Relaxed structures: Sn3GeSi2

Films of Sn3GeSi2 with (010) faces were cut to different thicknesses. Hydrogen caps every broken bond. Indices refer to the conventional cell of the ordered crystal (Cm). The in-plane lattice was held at the bulk's, and all atoms relaxed.

The (010) surface of Sn3GeSi2 (Cm), 4.2 Å film, hydrogen-capped, relaxed in r2SCAN:
24
Lattice="12.8127 0.0054 0 -0.0354 6.0573 0 0 0 17.9713" pbc="T T F"
H 8.811 2.325 6.359
H 6.086 5.072 6.383
H 2.077 5.246 6.573
H 4.255 2.502 6.757
H 12.576 2.317 6.906
H 10.912 5.078 6.86
Sn 8.664 1.417 7.814
Sn 6.227 6.031 7.805
Sn 2.117 0.16 7.997
Si 4.258 1.607 7.951
Si 12.687 1.443 8.112
Ge 10.79 6.005 8.08
Ge 4.401 2.974 9.892
Si 6.263 4.469 9.859
Sn 8.506 3.191 9.974
Si 10.646 4.638 10.02
Sn 12.651 3.005 10.167
Sn 2.24 4.443 10.157
H 4.523 2.046 11.111
H 6.152 5.343 11.066
H 10.643 5.533 11.214
H 8.502 2.22 11.398
H 12.51 2.046 11.588
H 2.387 5.351 11.613

The (010) surface of Sn3GeSi2 (Cm), 4.2 Å film, hydrogen-capped, relaxed in PBEsol:
24
Lattice="12.78 -0.0011 0 -0.0383 6.0384 0 0 0 17.9713" pbc="T T F"
H 8.784 2.316 6.354
H 6.067 5.049 6.377
H 2.065 5.219 6.577
H 4.241 2.503 6.752
H 10.881 5.044 6.847
H 12.553 2.319 6.902
Sn 8.641 1.407 7.817
Sn 6.207 6.009 7.806
Sn 2.111 0.157 8.006
Si 4.246 1.598 7.955
Si 12.657 1.434 8.117
Ge 10.759 5.979 8.076
Ge 4.388 2.961 9.895
Si 6.248 4.454 9.854
Sn 8.482 3.175 9.966
Si 10.617 4.616 10.017
Sn 12.616 2.99 10.165
Sn 2.232 4.427 10.154
H 4.51 2.025 11.124
H 6.144 5.339 11.07
H 10.612 5.522 11.219
H 8.474 2.199 11.394
H 12.476 2.029 11.594
H 2.375 5.336 11.617

The (010) surface of Sn3GeSi2 (Cm), 6.4 Å film, hydrogen-capped, relaxed in r2SCAN:
30
Lattice="12.8127 0.0054 0 -0.0354 6.0573 0 0 0 20.089" pbc="T T F"
H 8.717 2.281 6.37
H 2.215 5.373 6.377
H 6.053 5.026 6.549
H 12.513 2.271 6.747
H 4.405 2.567 6.902
H 10.814 5.022 6.872
Sn 2.141 0.192 7.857
Sn 8.646 1.417 7.86
Si 12.677 1.426 7.968
Sn 6.22 6.003 7.959
Si 4.286 1.631 8.06
Ge 10.776 5.994 8.066
Ge 4.364 2.966 10.045
Sn 12.66 2.965 10.045
Sn 8.536 3.188 10.045
Sn 2.202 4.491 10.045
Si 6.262 4.46 10.045
Si 10.682 4.658 10.045
Si 4.286 1.631 12.029
Ge 10.776 5.994 12.023
Si 12.677 1.426 12.121
Sn 6.22 6.003 12.13
Sn 2.141 0.192 12.232
Sn 8.646 1.417 12.229
H 4.405 2.567 13.187
H 10.814 5.022 13.217
H 12.513 2.271 13.342
H 6.053 5.026 13.54
H 8.717 2.281 13.719
H 2.215 5.373 13.712

The (010) surface of Sn3GeSi2 (Cm), 6.4 Å film, hydrogen-capped, relaxed in PBEsol:
30
Lattice="12.78 -0.0011 0 -0.0383 6.0384 0 0 0 20.089" pbc="T T F"
H 8.688 2.274 6.376
H 2.206 5.347 6.38
H 6.034 4.998 6.553
H 12.483 2.273 6.743
H 4.401 2.571 6.896
H 10.777 4.986 6.865
Sn 2.136 0.192 7.864
Sn 8.622 1.406 7.872
Si 12.647 1.416 7.973
Sn 6.201 5.981 7.967
Si 4.276 1.624 8.062
Ge 10.743 5.967 8.068
Sn 12.626 2.949 10.045
Ge 4.35 2.955 10.045
Sn 8.512 3.173 10.045
Si 6.246 4.444 10.045
Sn 2.194 4.48 10.045
Si 10.653 4.635 10.045
Si 4.276 1.624 12.027
Ge 10.743 5.967 12.021
Si 12.647 1.416 12.116
Sn 6.201 5.981 12.122
Sn 2.136 0.192 12.225
Sn 8.622 1.406 12.217
H 4.401 2.571 13.193
H 10.777 4.986 13.224
H 12.483 2.273 13.346
H 6.034 4.998 13.536
H 8.688 2.274 13.713
H 2.206 5.347 13.709

The (010) surface of Sn3GeSi2 (Cm), 8.5 Å film, hydrogen-capped, relaxed in r2SCAN:
36
Lattice="12.8127 0.0054 0 -0.0354 6.0573 0 0 0 22.2068" pbc="T T F"
H 8.766 2.199 6.294
H 2.204 5.438 6.326
H 6.023 5.051 6.516
H 12.479 2.28 6.781
H 4.399 2.602 6.954
H 10.848 4.975 6.957
Sn 2.136 0.207 7.835
Sn 8.66 1.396 7.816
Sn 6.211 6.009 7.938
Si 12.667 1.431 7.997
Si 4.283 1.636 8.088
Ge 10.787 5.983 8.121
Sn 8.538 3.191 9.979
Sn 2.201 4.49 10.01
Si 6.264 4.459 10.017
Ge 4.366 2.964 10.083
Sn 12.659 2.959 10.086
Si 10.68 4.664 10.115
Si 4.292 1.633 12.092
Sn 6.235 5.985 12.12
Ge 10.754 5.995 12.123
Sn 2.149 0.159 12.227
Si 12.688 1.433 12.19
Sn 8.625 1.464 12.197
Ge 4.398 2.951 14.085
Si 10.671 4.667 14.119
Si 6.243 4.457 14.21
Sn 12.635 2.983 14.269
Sn 8.525 3.239 14.371
Sn 2.236 4.422 14.39
H 4.459 1.944 15.25
H 10.788 5.633 15.253
H 6.055 5.306 15.425
H 12.447 2.025 15.69
H 8.628 2.412 15.881
H 2.342 5.225 15.913

The (010) surface of Sn3GeSi2 (Cm), 8.5 Å film, hydrogen-capped, relaxed in PBEsol:
36
Lattice="12.78 -0.0011 0 -0.0383 6.0384 0 0 0 22.2068" pbc="T T F"
H 8.734 2.192 6.303
H 2.196 5.415 6.332
H 6.002 5.021 6.526
H 12.451 2.282 6.778
H 4.396 2.607 6.954
H 10.813 4.939 6.95
Sn 2.131 0.207 7.847
Sn 8.635 1.384 7.832
Si 12.638 1.423 8.004
Sn 6.191 5.987 7.951
Si 4.272 1.629 8.096
Ge 10.755 5.956 8.123
Sn 8.513 3.176 9.984
Si 6.248 4.443 10.023
Sn 2.194 4.476 10.014
Sn 12.625 2.944 10.089
Ge 4.353 2.953 10.089
Si 10.65 4.641 10.115
Si 4.28 1.622 12.092
Sn 6.216 5.964 12.118
Ge 10.724 5.971 12.117
Sn 2.142 0.157 12.223
Si 12.657 1.424 12.184
Sn 8.603 1.457 12.193
Ge 4.384 2.937 14.083
Si 10.643 4.648 14.111
Si 6.228 4.443 14.203
Sn 12.6 2.967 14.256
Sn 8.502 3.225 14.36
Sn 2.226 4.404 14.375
H 4.442 1.92 15.257
H 10.767 5.625 15.253
H 6.042 5.301 15.429
H 12.411 2.001 15.681
H 8.605 2.395 15.875
H 2.325 5.212 15.904
